Relaxed structures: SiO2

The crystal structure of SiO2 was changed from P213 to anatase, P41212 or P3221. The composition was held, and the atoms and the lattice relaxed within each structure's symmetry.

SiO2 (P213), relaxed in PBE (VASP):
{"group": "P2_13", "cell": {"a": 7.237}, "sites": [["O", "4a", 0.1472, 0.1472, 0.1472], ["O", "12b", 0.0536, 0.6396, 0.6565], ["Si", "4a", 0.0183, 0.0183, 0.0183], ["Si", "4a", 0.2238, 0.7238, 0.7762]]}

SiO2 (P213), relaxed in revPBE (Quantum ESPRESSO):
{"group": "P2_13", "cell": {"a": 7.284}, "sites": [["O", "4a", 0.1452, 0.1452, 0.1452], ["O", "12b", 0.0591, 0.6394, 0.6538], ["Si", "4a", 0.0169, 0.0169, 0.0169], ["Si", "4a", 0.2264, 0.7264, 0.7736]]}

SiO2 (P213), relaxed in SCAN (VASP):
{"group": "P2_13", "cell": {"a": 7.088}, "sites": [["O", "4a", 0.1516, 0.1516, 0.1516], ["O", "12b", 0.0418, 0.6392, 0.6623], ["Si", "4a", 0.0215, 0.0215, 0.0215], ["Si", "4a", 0.2178, 0.7178, 0.7822]]}

SiO2 (I41/amd), relaxed in revPBE (Quantum ESPRESSO):
{"group": "I4_1/amd", "origin": 2, "cell": {"a": 3.541, "c": 8.537}, "sites": [["O", "8e", 0, 0.25, 0.0826], ["Si", "4a", 0, 0.25, 0.875]]}

SiO2 (I41/amd), relaxed in SCAN (VASP):
{"group": "I4_1/amd", "origin": 2, "cell": {"a": 3.483, "c": 8.433}, "sites": [["O", "8e", 0, 0.25, 0.0834], ["Si", "4a", 0, 0.25, 0.875]]}

SiO2 (P41212), relaxed in revPBE (Quantum ESPRESSO):
{"group": "P4_12_12", "cell": {"a": 5.133, "c": 7.183}, "sites": [["O", "8b", 0.0835, 0.2429, 0.8307], ["Si", "4a", 0.2111, 0.7889, 0.25]]}

SiO2 (P41212), relaxed in SCAN (VASP):
{"group": "P4_12_12", "cell": {"a": 4.99, "c": 6.943}, "sites": [["O", "8b", 0.1051, 0.2391, 0.8209], ["Si", "4a", 0.1993, 0.8007, 0.25]]}

SiO2 (P3221), relaxed in revPBE (Quantum ESPRESSO):
{"group": "P3_221", "cell": {"a": 5.085, "c": 5.565}, "sites": [["O", "6c", 0.1762, 0.7598, 0.5259], ["Si", "3a", 0, 0.4847, "1/3"]]}
